Relaxed structures: Cs2CuAlI6

In Cs2CuAlI6, every Al atom was replaced by Sc, Ga or In. Each began in the structure of Cs2CuAlI6, and the atoms and the lattice relaxed within its symmetry.

Cs2CuScI6 (Fm-3m), held on the lattice of Cs2CuAlI6, relaxed in PBE:
{"group": "Fm-3m", "cell": {"a": 11.521}, "sites": [["Cs", "8c", 0.25, 0.25, 0.25], ["Cu", "4b", 0, 0, 0.5], ["I", "24e", 0, 0, 0.2513], ["Sc", "4a", 0, 0, 0]]}
